Relaxed structures: HgS

In HgS, every Hg atom was replaced by Mg or Cd. Each began in the structure of HgS, and the atoms and the lattice relaxed within its symmetry.

HgS (P63mc), relaxed in rSCAN (GPAW):
{"group": "P6_3mc", "cell": {"a": 4.206, "c": 6.859}, "sites": [["Hg", "2b", "1/3", "2/3", 0.5008], ["S", "2b", "1/3", "2/3", 0.1242]]}

CdS (P63mc), relaxed in rSCAN (GPAW):
{"group": "P6_3mc", "cell": {"a": 4.153, "c": 6.753}, "sites": [["Cd", "2b", "1/3", "2/3", 0.5009], ["S", "2b", "1/3", "2/3", 0.1241]]}

CdS (P63mc), held on the lattice of HgS, relaxed in r2SCAN (VASP):
{"group": "P6_3mc", "cell": {"a": 4.201, "c": 6.856}, "sites": [["Cd", "2b", "1/3", "2/3", 0.5005], ["S", "2b", "1/3", "2/3", 0.1245]]}

CdS (P63mc), held on the lattice of HgS, relaxed in PBEsol (GPAW):
{"group": "P6_3mc", "cell": {"a": 4.171, "c": 6.803}, "sites": [["Cd", "2b", "1/3", "2/3", 0.5005], ["S", "2b", "1/3", "2/3", 0.1245]]}

CdS (P63mc), held on the lattice of HgS, relaxed in LDA (CP2K):
{"group": "P6_3mc", "cell": {"a": 4.123, "c": 6.736}, "sites": [["Cd", "2b", "1/3", "2/3", 0.5003], ["S", "2b", "1/3", "2/3", 0.1247]]}
